Relaxed structures: Au2S3I

One point defect at a time was put into Au2S3I: I vacancy; Au vacancy (6-fold site). The perfect cell has 24 atoms. Its lattice was held, and the atoms relaxed.

A neutral I vacancy in Au2S3I (R-3m), 24-atom cell, relaxed in PBEsol (VASP):
{"group": "R3m", "cell": {"a": 7.479, "c": 34.952}, "sites": [["Au", "3a", 0, 0, 0.2502], ["Au", "3a", 0, 0, 0.7507], ["Au", "9b", 0.1676, 0.3352, 0.8325], ["Au", "9b", 0.1684, 0.3367, 0.3335], ["I", "3a", 0, 0, 0.0981], ["I", "3a", 0, 0, 0.5979], ["I", "3a", 0, 0, 0.9022], ["S", "9b", 0.0465, 0.5233, 0.3698], ["S", "9b", 0.0475, 0.5238, 0.868], ["S", "9b", 0.1882, 0.3764, 0.464], ["S", "9b", 0.1908, 0.3816, 0.9654]]}

A neutral Au vacancy (6-fold site) in Au2S3I (R-3m), 24-atom cell, relaxed in PBEsol (VASP):
{"group": "C2/m", "cell": {"a": 12.954, "b": 7.479, "c": 12.425, "beta": 110.34}, "sites": [["Au", "2b", 0, 0.5, 0], ["Au", "4i", 0.2413, 0.5, 0.2425], ["Au", "8j", 0.0083, 0.2377, 0.2661], ["I", "4i", 0.1501, 0, 0.9463], ["I", "4i", 0.2243, 0.5, 0.7035], ["S", "4i", 0.0908, 0.5, 0.8145], ["S", "4i", 0.1187, 0, 0.374], ["S", "8j", 0.1022, 0.1431, 0.6218], ["S", "8j", 0.1067, 0.2899, 0.1406]]}
